Trigonal Al7P6As from first principles

Al7P6As was derived from In7P6As (R3m; itself made from InP by substitution) by replacing In by Al.

Structure relaxed by PBEsol in the program Quantum ESPRESSO. Relaxed separately: the machine-learned potential PET-MAD-S 1.6 and LDA (VASP).

Computing times, on virtual CPUs of a shared server
Method | k-points | One run
PBEsol (Quantum ESPRESSO) | 7×7×7 | 3.2 min on 8 CPUs
LDA (VASP) | 7×7×7 | not given
PET-MAD-S 1.6 | n/a | under 1 s on 1 CPU
One run is the wall time to compute the 14-atom cell from scratch, at fixed geometry with those k-points, plus any analysis of its bands, orbitals and charges, which differs between methods.

The formation energy's elemental references include orthorhombic P.

Property | Method and value
Band gap (eV) | PBEsol gives 1.14, LDA gives 1.13
Formation energy (eV/atom) | PBEsol gives −0.554, PET-MAD-S 1.6 gives −0.717, LDA gives −0.582
Volume per atom (Å³) | PBEsol gives 20.77, PET-MAD-S 1.6 gives 20.85, LDA gives 20.48
Bulk modulus (GPa) | PET-MAD-S 1.6 gives 78

In PBEsol the gap is indirect; the valence edge is mainly As p; the conduction edge is mainly Al p and P s. mBJ in the program VASP has no result, as it failed a test of convergence.

At 0 K, local-orbital LDA in the program CP2K finds no imaginary vibration at the zone centre.

The crystal is trigonal (R3m). Its primitive cell in extended XYZ format, in Å:
14
Lattice="-3.8875 0 0 1.9438 -3.3667 0 1.9438 1.1222 22.2157" pbc="T T T"
P 0 -2.244 19.793
P 0 0 16.647
P 1.944 -1.122 13.5
P 0 -2.244 10.353
P 0 0 7.206
P 0 -2.244 0.723
As -1.944 -1.122 3.979
Al 0 -2.244 22.162
Al 0 0 19.015
Al 1.944 -1.122 15.868
Al 0 -2.244 12.722
Al 0 0 9.575
Al -1.944 -1.122 6.43
Al 0 -2.244 3.09